Y3HoN4 (Pm-3m)

This crystal was modelled from HoN (Fm-3m) by replacing 75% of the Ho by Y in an ordered pattern.

The geometry is from PBEsol (our DFT code, 420 eV cutoff) under symmetry constraints. Single-point runs followed with all-electron PBE (FLEUR). Values from the machine-learned potential PET-OMat-S follow a separate relaxation.

Computing times, on virtual CPUs of a shared Intel Xeon (Granite Rapids) server
Method | k-points | One run
PBEsol (our DFT code) | 7×7×7 | 34 s on 1 CPU
PBE (FLEUR) | 7×7×7 | not given
HSEsol (our DFT code) | 4×4×4 | 1.9 min on 2 CPUs
PET-OMat-S | n/a | under 1 s on 1 CPU
One run is the wall time to compute the 8-atom cell from scratch, at fixed geometry with those k-points, plus any analysis of its bands, orbitals and charges, which differs between methods.

The density of states is a broadened average over interpolated bands, and can be 20% or more from the value at the Fermi level itself. PBEsol: Without U the 4f levels lie too near the Fermi level. PBE: The open 4f shell is treated as ordinary bands, which puts it at or too near the Fermi level, so gaps aren't realistic. Bulk Y3HoN4 was computed with parallel spins. At its relaxed geometry under PBEsol, the lower of two antiparallel starts ends within 15 meV per magnetic atom, so the true order is left open.

Property | PBEsol | PET-OMat-S | PBE
Formation energy (eV/atom) | −1.813 | −1.793 | n/a
Spin moment per atom (μB) | 0.50 | n/a | 0.51
Volume per atom (Å³) | 14.20 | 14.68 | n/a
Bulk modulus (GPa) | 169 | 156 | n/a
Density of states within 0.4 eV of E_F (states/eV per atom) | 0.43 | n/a | 1.13
Shear modulus (GPa) | 127 | 121 | n/a
Debye temperature from elasticity (K) | 572 | 562 | n/a

It has no band gap in PBEsol, and the states at the Fermi level are mainly Ho f.

At 0 K, PBEsol finds no imaginary vibration at the zone centre.

The crystal is cubic (Pm-3m). Its primitive cell in POSCAR format:
Y3HoN4
1.0
0 4.843 0
0 0 4.843
4.843 0 0
N Y Ho
4 3 1
Direct
0.5 0.5 0.5
0.5 0 0
0 0.5 0
0 0 0.5
0 0 0
0 0.5 0.5
0.5 0 0.5
0.5 0.5 0